Relaxed structures: CuMnO2

A uniaxial stress strained CuMnO2 along [100]. Positive strain is tensile. The atoms and the rest of the lattice relaxed, so that the only stress is the imposed one.

CuMnO2 (P-1), -1% uniaxial strain along [100], spin-polarized, relaxed in r2SCAN (VASP):
{"group": "P-1", "cell": {"a": 2.849, "b": 3.133, "c": 5.901, "alpha": 102.21, "beta": 90.31, "gamma": 116.74}, "sites": [["Cu", "1f", 0.5, 0, 0.5], ["Mn", "1a", 0, 0, 0], ["O", "2i", 0.4062, 0.8123, 0.1803]]}

CuMnO2 (P-1), -1% uniaxial strain along [100], spin-polarized, relaxed in PBEsol (VASP):
{"group": "P-1", "cell": {"a": 2.817, "b": 3.087, "c": 5.885, "alpha": 102.05, "beta": 90.4, "gamma": 116.55}, "sites": [["Cu", "1f", 0.5, 0, 0.5], ["Mn", "1a", 0, 0, 0], ["O", "2i", 0.4061, 0.8118, 0.1811]]}

CuMnO2 (P-1), -0.5% uniaxial strain along [100], spin-polarized, relaxed in r2SCAN (VASP):
{"group": "P-1", "cell": {"a": 2.864, "b": 3.132, "c": 5.894, "alpha": 102.17, "beta": 90.32, "gamma": 116.88}, "sites": [["Cu", "1f", 0.5, 0, 0.5], ["Mn", "1a", 0, 0, 0], ["O", "2i", 0.4062, 0.8124, 0.1801]]}

CuMnO2 (P-1), -0.5% uniaxial strain along [100], spin-polarized, relaxed in PBEsol (VASP):
{"group": "P-1", "cell": {"a": 2.831, "b": 3.086, "c": 5.876, "alpha": 101.98, "beta": 90.42, "gamma": 116.69}, "sites": [["Cu", "1f", 0.5, 0, 0.5], ["Mn", "1a", 0, 0, 0], ["O", "2i", 0.4061, 0.8117, 0.1808]]}

CuMnO2 (P-1), +0.5% uniaxial strain along [100], spin-polarized, relaxed in r2SCAN (VASP):
{"group": "P-1", "cell": {"a": 2.892, "b": 3.129, "c": 5.88, "alpha": 102.09, "beta": 90.32, "gamma": 117.15}, "sites": [["Cu", "1f", 0.5, 0, 0.5], ["Mn", "1a", 0, 0, 0], ["O", "2i", 0.4062, 0.8126, 0.1795]]}

CuMnO2 (P-1), +0.5% uniaxial strain along [100], spin-polarized, relaxed in PBEsol (VASP):
{"group": "P-1", "cell": {"a": 2.859, "b": 3.082, "c": 5.86, "alpha": 101.86, "beta": 90.47, "gamma": 116.95}, "sites": [["Cu", "1f", 0.5, 0, 0.5], ["Mn", "1a", 0, 0, 0], ["O", "2i", 0.4062, 0.8117, 0.1801]]}

CuMnO2 (P-1), +1% uniaxial strain along [100], spin-polarized, relaxed in r2SCAN (VASP):
{"group": "P-1", "cell": {"a": 2.907, "b": 3.128, "c": 5.873, "alpha": 102.04, "beta": 90.32, "gamma": 117.28}, "sites": [["Cu", "1f", 0.5, 0, 0.5], ["Mn", "1a", 0, 0, 0], ["O", "2i", 0.4061, 0.8125, 0.1793]]}

CuMnO2 (P-1), +1% uniaxial strain along [100], other dimensions held, spin-polarized, relaxed in r2SCAN (VASP):
{"group": "P-1", "cell": {"a": 2.907, "b": 3.137, "c": 5.887, "alpha": 102.11, "beta": 90.32, "gamma": 117.25}, "sites": [["Cu", "1f", 0.5, 0, 0.5], ["Mn", "1a", 0, 0, 0], ["O", "2i", 0.4069, 0.8142, 0.1794]]}

CuMnO2 (P-1), +1% uniaxial strain along [100], other dimensions held, spin-polarized, relaxed in PBEsol (VASP):
{"group": "P-1", "cell": {"a": 2.874, "b": 3.09, "c": 5.868, "alpha": 101.89, "beta": 90.45, "gamma": 117.05}, "sites": [["Cu", "1f", 0.5, 0, 0.5], ["Mn", "1a", 0, 0, 0], ["O", "2i", 0.4068, 0.8135, 0.1798]]}
